Relaxed structures: GeSi5N8

In GeSi5N8, one N atom in 24 (site 8 of 8) was replaced by C, O or S. All runs used one cell of 42 atoms, in which the atoms and the lattice relaxed.

C substituting for N (site 8 of 8) in GeSi5N8 (Pm), 1 in 24, spin-polarized, relaxed in r2SCAN:
42
Lattice="0 -3.8328 -6.6609 0 -7.7132 -0.0159 -8.8377 0 0" pbc="T T T"
N -5.888 -6.241 -6.453
N -2.95 -6.241 -6.453
N 0 -6.235 -6.455
Si -7.361 -6.273 -5.499
Si -4.419 -6.281 -5.492
Si -1.476 -6.273 -5.499
Ge -7.359 -9.32 -5.144
Ge -4.419 -9.324 -5.139
Ge -1.479 -9.32 -5.144
N -5.892 -10.255 -4.674
N -2.945 -10.255 -4.674
N 0 -10.243 -4.689
N -7.34 -7.639 -4.437
N -4.419 -7.645 -4.42
N -1.498 -7.639 -4.437
N -7.368 -4.894 -4.432
N -4.419 -4.897 -4.438
N -1.469 -4.894 -4.432
Si -5.89 -4.098 -3.938
Si -2.948 -4.098 -3.938
Si 0 -4.081 -3.941
Si -7.314 -7.505 -2.71
Si -4.419 -7.501 -2.69
Si -1.524 -7.505 -2.71
N -5.864 -6.693 -2.189
N -2.973 -6.693 -2.189
C 0 -6.659 -2.212
N -5.889 -3.853 -2.228
N -2.949 -3.853 -2.228
N 0 -3.789 -2.237
N -7.347 -1.398 -1.994
N -4.419 -1.409 -2.003
N -1.491 -1.398 -1.994
Si -5.885 -2.253 -1.537
Si -2.952 -2.253 -1.537
Si 0 -2.204 -1.541
Si -5.888 -5.255 -1.211
Si -2.95 -5.255 -1.211
Si 0 -5.158 -1.197
N -4.419 -5.251 -0.292
N -7.356 -5.217 -0.287
N -1.482 -5.217 -0.287

C substituting for N (site 8 of 8) in GeSi5N8 (Pm), 1 in 24, spin-polarized, relaxed in PBEsol:
42
Lattice="0 -3.838 -6.675 0 -7.7283 -0.0133 -8.8526 0 0" pbc="T T T"
N -5.898 -6.251 -6.476
N -2.954 -6.251 -6.476
N 0 -6.245 -6.477
Si -7.374 -6.294 -5.519
Si -4.426 -6.301 -5.513
Si -1.479 -6.294 -5.519
Ge -7.372 -9.345 -5.142
Ge -4.426 -9.348 -5.137
Ge -1.481 -9.345 -5.142
N -5.902 -10.286 -4.678
N -2.951 -10.286 -4.678
N 0 -10.275 -4.692
N -7.349 -7.656 -4.446
N -4.426 -7.661 -4.429
N -1.503 -7.656 -4.446
N -7.38 -4.917 -4.438
N -4.426 -4.919 -4.445
N -1.472 -4.917 -4.438
Si -5.899 -4.12 -3.942
Si -2.953 -4.12 -3.942
Si 0 -4.105 -3.941
Si -7.33 -7.503 -2.715
Si -4.426 -7.503 -2.697
Si -1.523 -7.503 -2.715
N -5.874 -6.694 -2.19
N -2.979 -6.694 -2.19
C 0 -6.654 -2.219
N -5.899 -3.858 -2.231
N -2.954 -3.858 -2.231
N 0 -3.79 -2.238
N -7.359 -1.39 -2.006
N -4.426 -1.404 -2.016
N -1.494 -1.39 -2.006
Si 0 -2.198 -1.553
Si -5.896 -2.251 -1.55
Si -2.957 -2.251 -1.55
Si -5.898 -5.256 -1.203
Si -2.955 -5.256 -1.203
Si 0 -5.161 -1.192
N -4.426 -5.252 -0.28
N -7.368 -5.219 -0.276
N -1.484 -5.219 -0.276

O substituting for N (site 8 of 8) in GeSi5N8 (Pm), 1 in 24, relaxed in r2SCAN:
42
Lattice="0 -3.8052 -6.6391 0 -7.6852 0 -8.8752 0 0" pbc="T T T"
N -5.919 -6.218 -6.424
N -2.956 -6.218 -6.424
N 0 -6.222 -6.431
Si -7.397 -6.234 -5.475
Si -4.438 -6.247 -5.47
Si -1.478 -6.234 -5.475
Ge -7.395 -9.27 -5.112
Ge -4.438 -9.277 -5.117
Ge -1.481 -9.27 -5.112
N -5.916 -10.189 -4.637
N -2.959 -10.189 -4.637
N 0 -10.178 -4.633
N -7.409 -7.582 -4.386
N -4.438 -7.601 -4.394
N -1.467 -7.582 -4.386
N -4.438 -4.856 -4.429
N -7.4 -4.848 -4.432
N -1.475 -4.848 -4.432
Si -5.914 -4.064 -3.929
Si -2.961 -4.064 -3.929
Si 0 -4.054 -3.944
Si -7.318 -7.454 -2.672
Si -4.438 -7.473 -2.667
Si -1.557 -7.454 -2.672
N -5.88 -6.662 -2.165
N -2.995 -6.662 -2.165
O 0 -6.666 -2.171
N -5.925 -3.826 -2.218
N -2.95 -3.826 -2.218
N 0 -3.818 -2.23
N -7.397 -1.372 -1.976
N -4.438 -1.402 -1.988
N -1.478 -1.372 -1.976
Si -5.917 -2.229 -1.529
Si -2.958 -2.229 -1.529
Si 0 -2.216 -1.534
Si -5.915 -5.228 -1.205
Si -2.961 -5.228 -1.205
Si 0 -5.188 -1.197
N -7.408 -5.266 -0.303
N -1.467 -5.266 -0.303
N -4.438 -5.218 -0.289

O substituting for N (site 8 of 8) in GeSi5N8 (Pm), 1 in 24, relaxed in PBEsol:
42
Lattice="0 -3.8101 -6.6533 0 -7.7017 0.0038 -8.8893 0 0" pbc="T T T"
N 0 -6.234 -6.454
N -5.928 -6.229 -6.447
N -2.961 -6.229 -6.447
Si -7.409 -6.253 -5.496
Si -4.445 -6.267 -5.491
Si -1.48 -6.253 -5.496
Ge -7.406 -9.294 -5.109
Ge -4.445 -9.301 -5.114
Ge -1.483 -9.294 -5.109
N -5.926 -10.219 -4.636
N -2.963 -10.219 -4.636
N 0 -10.207 -4.634
N -7.421 -7.598 -4.396
N -4.445 -7.617 -4.403
N -1.468 -7.598 -4.396
N -7.412 -4.87 -4.437
N -4.445 -4.877 -4.437
N -1.478 -4.87 -4.437
Si -5.924 -4.085 -3.932
Si -2.966 -4.085 -3.932
Si 0 -4.073 -3.948
Si -7.33 -7.458 -2.679
Si -4.445 -7.476 -2.674
Si -1.559 -7.458 -2.679
N -5.891 -6.663 -2.167
N -2.998 -6.663 -2.167
O 0 -6.67 -2.172
N -5.935 -3.831 -2.22
N -2.955 -3.831 -2.22
N 0 -3.824 -2.233
N -7.409 -1.365 -1.986
N -4.445 -1.394 -1.999
N -1.48 -1.365 -1.986
Si -5.927 -2.225 -1.542
Si -2.963 -2.225 -1.542
Si 0 -2.215 -1.548
Si -5.924 -5.229 -1.195
Si -2.965 -5.229 -1.195
Si 0 -5.188 -1.187
N -7.419 -5.272 -0.29
N -1.47 -5.272 -0.29
N -4.445 -5.222 -0.277

S substituting for N (site 8 of 8) in GeSi5N8 (Pm), 1 in 24, relaxed in r2SCAN:
42
Lattice="0 -3.8865 -6.6083 0 -7.7861 -0.0362 -8.9887 0 0" pbc="T T T"
N 0 -6.323 -6.452
N -5.981 -6.343 -6.402
N -3.008 -6.343 -6.402
Si -4.494 -6.367 -5.455
Si -7.489 -6.34 -5.487
Si -1.5 -6.34 -5.487
Ge -7.476 -9.4 -5.107
Ge -4.494 -9.421 -5.11
Ge -1.513 -9.4 -5.107
N -5.995 -10.365 -4.71
N -2.994 -10.365 -4.71
N 0 -10.33 -4.738
N -4.494 -4.941 -4.457
N -7.485 -7.701 -4.394
N -4.494 -7.739 -4.371
N -1.504 -7.701 -4.394
N -7.502 -4.936 -4.437
N -1.487 -4.936 -4.437
Si -5.989 -4.148 -3.963
Si -3 -4.148 -3.963
Si 0 -4.104 -3.972
Si -7.29 -7.679 -2.693
Si -1.698 -7.679 -2.693
Si -4.494 -7.61 -2.638
N -5.962 -3.926 -2.255
N -3.027 -3.926 -2.255
N 0 -3.744 -2.283
N -5.928 -6.78 -2.138
N -3.061 -6.78 -2.138
N -7.352 -1.501 -2.056
N -1.637 -1.501 -2.056
N -4.494 -1.471 -1.995
S 0 -7.023 -1.669
Si 0 -2.1 -1.618
Si -5.945 -2.339 -1.544
Si -3.044 -2.339 -1.544
Si -5.973 -5.295 -1.216
Si -3.016 -5.295 -1.216
Si 0 -4.934 -1.087
N -4.494 -5.268 -0.306
N -7.448 -5.123 -0.291
N -1.541 -5.123 -0.291

S substituting for N (site 8 of 8) in GeSi5N8 (Pm), 1 in 24, relaxed in PBEsol:
42
Lattice="0 -3.8813 -6.6138 0 -7.7962 -0.0242 -9.0077 0 0" pbc="T T T"
N 0 -6.351 -6.471
N -5.993 -6.344 -6.414
N -3.015 -6.344 -6.414
Si -7.503 -6.357 -5.501
Si -4.504 -6.379 -5.467
Si -1.504 -6.357 -5.501
Ge -7.491 -9.414 -5.088
Ge -4.504 -9.433 -5.094
Ge -1.516 -9.414 -5.088
N -6.007 -10.384 -4.702
N -3.001 -10.384 -4.702
N 0 -10.351 -4.73
N -4.504 -4.954 -4.458
N -7.504 -7.706 -4.389
N -4.504 -7.743 -4.367
N -1.503 -7.706 -4.389
N -7.519 -4.951 -4.443
N -1.489 -4.951 -4.443
Si -6.002 -4.163 -3.965
Si -3.005 -4.163 -3.965
Si 0 -4.123 -3.975
Si -7.31 -7.667 -2.684
Si -1.698 -7.667 -2.684
Si -4.504 -7.604 -2.632
N -5.978 -3.926 -2.255
N -3.03 -3.926 -2.255
N 0 -3.746 -2.286
N -5.941 -6.775 -2.124
N -3.066 -6.775 -2.124
N -7.375 -1.489 -2.063
N -1.633 -1.489 -2.063
N -4.504 -1.463 -2.007
S 0 -7.005 -1.639
Si -5.958 -2.331 -1.555
Si -3.05 -2.331 -1.555
Si 0 -2.097 -1.634
Si -5.985 -5.288 -1.199
Si -3.023 -5.288 -1.199
Si 0 -4.903 -1.052
N -4.504 -5.257 -0.288
N -7.458 -5.115 -0.268
N -1.549 -5.115 -0.268
